Tetragonal Sr3CaPb2Ti2O12 from first principles

This crystal was derived from Sr2ZrTiO6 (I4/m; itself made from SrTiO3 by substitution) by replacing Zr by Pb, then replacing 25% of the Sr by Ca in an ordered pattern.

PBEsol: plane-wave DFT, gave the structure
MACE-MPA-0: machine-learned potential, relaxed for itself

Computing times, on virtual CPUs of a shared Intel Xeon (Granite Rapids) server
Method | k-points | One run
PBEsol | 4×4×3 | 45 s on 1 CPU
MACE-MPA-0 | n/a | under 1 s on 1 CPU
One run is the wall time to compute the 20-atom cell from scratch, at fixed geometry with those k-points, plus any analysis of its bands, orbitals and charges, which differs between methods.

A machine-learned potential finds that this structure, once disturbed, distorts and gains at least 13 meV per atom. Spin-orbit coupling is left out of the properties listed below, though the crystal holds Pb.

The crystal is tetragonal (P-4). Its primitive cell in fractional coordinates:
a, b, c = 5.622, 5.622, 8.195 Å; α, β, γ = 90°, 90°, 90°
O 0.8272 0.3029 0.0102
O 0.3248 0.7983 0.502
O 0.8029 0.6728 0.4898
O 0.2983 0.1752 0.998
O 0.7017 0.8248 0.998
O 0.1971 0.3272 0.4898
O 0.6752 0.2017 0.502
O 0.1728 0.6971 0.0102
O 0 0 0.2388
O 0.5 0.5 0.7374
O 0 0 0.7626
O 0.5 0.5 0.2612
Ti 0 0 0.0038
Ti 0.5 0.5 0.4962
Ca 0 0.5 0.25
Sr 0.5 0 0.75
Sr 0.5 0 0.25
Sr 0 0.5 0.75
Pb 0 0 0.4997
Pb 0.5 0.5 0.0003

Property | PBEsol | MACE-MPA-0
Band gap (eV) | 1.80 | n/a
Formation energy (eV/atom) | −2.473 | −2.541
Volume per atom (Å³) | 12.95 | 13.53
Harmonic-mean electron mass (m_e) | 0.403 | n/a

In PBEsol the gap is direct in this ordered cell; the valence edge is mainly O p; the conduction edge is mainly Ti d, Pb s and O p.

At 0 K, PBEsol finds it unstable, with imaginary vibration at the zone centre (down to 122i cm⁻¹).